Relaxed structures: InN

Films of InN with (110) faces were cut to different thicknesses. Each has the bulk's composition, and bare surfaces. The in-plane lattice was held at the bulk's, and all atoms relaxed.

The (110) surface of InN (Fm-3m), 16.5 Å film, relaxed in PBEsol:
20
Lattice="3.2865 0 0 0 4.6477 0 0 0 27.8066" pbc="T T F"
In 1.643 2.324 6.544
N 1.643 0 6.633
In 0 0 8.084
N 0 2.324 8.109
N 1.643 0 9.822
In 1.643 2.324 9.811
In 0 0 11.425
N 0 2.324 11.426
N 1.643 0 13.094
In 1.643 2.324 13.087
In 0 0 14.719
N 0 2.324 14.712
N 1.643 0 16.381
In 1.643 2.324 16.381
In 0 0 17.996
N 0 2.324 17.985
N 1.643 0 19.697
In 1.643 2.324 19.722
N 0 2.324 21.174
In 0 0 21.263

The (110) surface of InN (Fm-3m), 21.4 Å film, relaxed in PBEsol:
26
Lattice="3.2865 0 0 0 4.6477 0 0 0 32.7422" pbc="T T F"
In 1.643 2.324 6.547
N 1.643 0 6.636
In 0 0 8.088
N 0 2.324 8.112
N 1.643 0 9.822
In 1.643 2.324 9.814
In 0 0 11.429
N 0 2.324 11.431
N 1.643 0 13.092
In 1.643 2.324 13.088
In 0 0 14.726
N 0 2.324 14.725
N 1.643 0 16.371
In 1.643 2.324 16.371
In 0 0 18.016
N 0 2.324 18.017
N 1.643 0 19.65
In 1.643 2.324 19.654
In 0 0 21.313
N 0 2.324 21.312
N 1.643 0 22.92
In 1.643 2.324 22.929
N 0 2.324 24.63
In 0 0 24.654
N 1.643 0 26.106
In 1.643 2.324 26.195
